Relaxed structures: Sc2O3

In Sc2O3, every Sc atom was replaced by Al, V, Ga or In. Each began in the structure of Sc2O3, and the atoms and the lattice relaxed within its symmetry.

Sc2O3 (C2/m), relaxed in r2SCAN (VASP):
{"group": "C2/m", "cell": {"a": 13.278, "b": 3.203, "c": 8.02, "beta": 100.58}, "sites": [["O", "2a", 0, 0, 0], ["O", "4i", 0.033, 0, 0.6584], ["O", "4i", 0.1259, 0.5, 0.2794], ["O", "4i", 0.1737, 0.5, 0.9649], ["O", "4i", 0.2094, 0.5, 0.6214], ["Sc", "4i", 0.0312, 0.5, 0.816], ["Sc", "4i", 0.1359, 0, 0.4865], ["Sc", "4i", 0.1916, 0, 0.1365]]}

Al2O3 (C2/m), unstable to distortion according to a learned potential, relaxed in r2SCAN (VASP):
{"group": "C2/m", "cell": {"a": 13.717, "b": 2.895, "c": 7.151, "beta": 107.34}, "sites": [["Al", "4i", 0.0463, 0.5, 0.7914], ["Al", "4i", 0.1438, 0, 0.1381], ["Al", "4i", 0.1619, 0, 0.5251], ["O", "2a", 0, 0, 0], ["O", "4i", 0.079, 0, 0.6756], ["O", "4i", 0.0932, 0.5, 0.3335], ["O", "4i", 0.1569, 0.5, 0.0075], ["O", "4i", 0.2463, 0.5, 0.6435]]}

Al2O3 (C2/m), unstable to distortion according to a learned potential, relaxed in PBEsol (VASP):
{"group": "C2/m", "cell": {"a": 13.748, "b": 2.896, "c": 7.134, "beta": 106.58}, "sites": [["Al", "4i", 0.0449, 0.5, 0.7944], ["Al", "4i", 0.1456, 0, 0.1391], ["Al", "4i", 0.1615, 0, 0.5254], ["O", "2a", 0, 0, 0], ["O", "4i", 0.0771, 0, 0.6748], ["O", "4i", 0.0946, 0.5, 0.331], ["O", "4i", 0.1577, 0.5, 0.005], ["O", "4i", 0.245, 0.5, 0.6437]]}

Ga2O3 (C2/m), unstable to distortion according to a learned potential, relaxed in r2SCAN (VASP):
{"group": "C2/m", "cell": {"a": 14.834, "b": 3.089, "c": 8.588, "beta": 121.95}, "sites": [["Ga", "4i", 0.0764, 0.5, 0.7484], ["Ga", "4i", 0.139, 0, 0.1054], ["Ga", "4i", 0.158, 0, 0.5016], ["O", "2a", 0, 0, 0], ["O", "4i", 0.07, 0.5, 0.3722], ["O", "4i", 0.1164, 0, 0.6821], ["O", "4i", 0.1616, 0.5, 0.0053], ["O", "4i", 0.2316, 0, 0.3594]]}

Ga2O3 (C2/m), unstable to distortion according to a learned potential, relaxed in PBEsol (VASP):
{"group": "C2/m", "cell": {"a": 14.846, "b": 3.089, "c": 8.573, "beta": 121.97}, "sites": [["Ga", "4i", 0.0756, 0.5, 0.7476], ["Ga", "4i", 0.1386, 0, 0.1048], ["Ga", "4i", 0.1581, 0, 0.5023], ["O", "2a", 0, 0, 0], ["O", "4i", 0.0705, 0.5, 0.3721], ["O", "4i", 0.116, 0, 0.6824], ["O", "4i", 0.1618, 0.5, 0.0051], ["O", "4i", 0.2317, 0, 0.3591]]}

In2O3 (C2/m), held on the lattice of Sc2O3, relaxed in r2SCAN (VASP):
{"group": "C2/m", "cell": {"a": 13.278, "b": 3.203, "c": 8.02, "beta": 100.58}, "sites": [["In", "4i", 0.0317, 0.5, 0.8181], ["In", "4i", 0.1354, 0, 0.487], ["In", "4i", 0.1899, 0, 0.1389], ["O", "2a", 0, 0, 0], ["O", "4i", 0.0299, 0, 0.6549], ["O", "4i", 0.1266, 0.5, 0.281], ["O", "4i", 0.1729, 0.5, 0.9643], ["O", "4i", 0.2103, 0.5, 0.6242]]}

In2O3 (C2/m), held on the lattice of Sc2O3, relaxed in PBEsol (VASP):
{"group": "C2/m", "cell": {"a": 13.175, "b": 3.185, "c": 7.976, "beta": 100.61}, "sites": [["In", "4i", 0.0317, 0.5, 0.8176], ["In", "4i", 0.1355, 0, 0.4868], ["In", "4i", 0.1891, 0, 0.1384], ["O", "2a", 0, 0, 0], ["O", "4i", 0.029, 0, 0.654], ["O", "4i", 0.1273, 0.5, 0.2812], ["O", "4i", 0.1731, 0.5, 0.9637], ["O", "4i", 0.21, 0.5, 0.625]]}
